Relaxed structures: CoNi2Zn

In CoNi2Zn, one Co atom in 8 was replaced by Ir or Pt. All runs used one cell of 32 atoms, in which the atoms and the lattice relaxed.

Ir substituting for Co in CoNi2Zn (I4/mmm), 1 in 8, spin-polarized, relaxed in r2SCAN:
{"group": "I4/mmm", "cell": {"a": 7.232, "c": 13.884}, "sites": [["Co", "2b", 0, 0, 0.5], ["Co", "4c", 0, 0.5, 0], ["Co", "8f", 0.25, 0.25, 0.25], ["Ir", "2a", 0, 0, 0], ["Ni", "16n", 0, 0.2506, 0.3747], ["Ni", "16n", 0, 0.2536, 0.1268], ["Zn", "4d", 0, 0.5, 0.25], ["Zn", "4e", 0, 0, 0.2505], ["Zn", "8h", 0.248, 0.248, 0.5]]}

Ir substituting for Co in CoNi2Zn (I4/mmm), 1 in 8, spin-polarized, relaxed in PBEsol:
{"group": "I4/mmm", "cell": {"a": 7.112, "c": 13.986}, "sites": [["Co", "2b", 0, 0, 0.5], ["Co", "4c", 0, 0.5, 0], ["Co", "8f", 0.25, 0.25, 0.25], ["Ir", "2a", 0, 0, 0], ["Ni", "16n", 0, 0.2495, 0.3741], ["Ni", "16n", 0, 0.253, 0.1269], ["Zn", "4d", 0, 0.5, 0.25], ["Zn", "4e", 0, 0, 0.2499], ["Zn", "8h", 0.2462, 0.2462, 0.5]]}

Ir substituting for Co in CoNi2Zn (I4/mmm), 1 in 8, spin-polarized, relaxed in r2SCAN+rVV10:
{"group": "I4/mmm", "cell": {"a": 7.204, "c": 13.835}, "sites": [["Co", "2b", 0, 0, 0.5], ["Co", "4c", 0, 0.5, 0], ["Co", "8f", 0.25, 0.25, 0.25], ["Ir", "2a", 0, 0, 0], ["Ni", "16n", 0, 0.2505, 0.3747], ["Ni", "16n", 0, 0.2537, 0.1268], ["Zn", "4d", 0, 0.5, 0.25], ["Zn", "4e", 0, 0, 0.2503], ["Zn", "8h", 0.2479, 0.2479, 0.5]]}

Pt substituting for Co in CoNi2Zn (I4/mmm), 1 in 8, spin-polarized, relaxed in r2SCAN:
{"group": "I4/mmm", "cell": {"a": 7.219, "c": 13.935}, "sites": [["Co", "2b", 0, 0, 0.5], ["Co", "4c", 0, 0.5, 0], ["Co", "8f", 0.25, 0.25, 0.25], ["Ni", "16n", 0, 0.2486, 0.3746], ["Ni", "16n", 0, 0.2526, 0.1285], ["Pt", "2a", 0, 0, 0], ["Zn", "4d", 0, 0.5, 0.25], ["Zn", "4e", 0, 0, 0.2508], ["Zn", "8h", 0.2477, 0.2477, 0.5]]}

Pt substituting for Co in CoNi2Zn (I4/mmm), 1 in 8, spin-polarized, relaxed in PBEsol:
{"group": "I4/mmm", "cell": {"a": 7.132, "c": 13.96}, "sites": [["Co", "2b", 0, 0, 0.5], ["Co", "4c", 0, 0.5, 0], ["Co", "8f", 0.25, 0.25, 0.25], ["Ni", "16n", 0, 0.2492, 0.3741], ["Ni", "16n", 0, 0.255, 0.1277], ["Pt", "2a", 0, 0, 0], ["Zn", "4d", 0, 0.5, 0.25], ["Zn", "4e", 0, 0, 0.2496], ["Zn", "8h", 0.246, 0.246, 0.5]]}

Pt substituting for Co in CoNi2Zn (I4/mmm), 1 in 8, spin-polarized, relaxed in r2SCAN+rVV10:
{"group": "I4/mmm", "cell": {"a": 7.213, "c": 13.832}, "sites": [["Co", "2b", 0, 0, 0.5], ["Co", "4c", 0, 0.5, 0], ["Co", "8f", 0.25, 0.25, 0.25], ["Ni", "16n", 0, 0.249, 0.3745], ["Ni", "16n", 0, 0.2541, 0.128], ["Pt", "2a", 0, 0, 0], ["Zn", "4d", 0, 0.5, 0.25], ["Zn", "4e", 0, 0, 0.2501], ["Zn", "8h", 0.2475, 0.2475, 0.5]]}
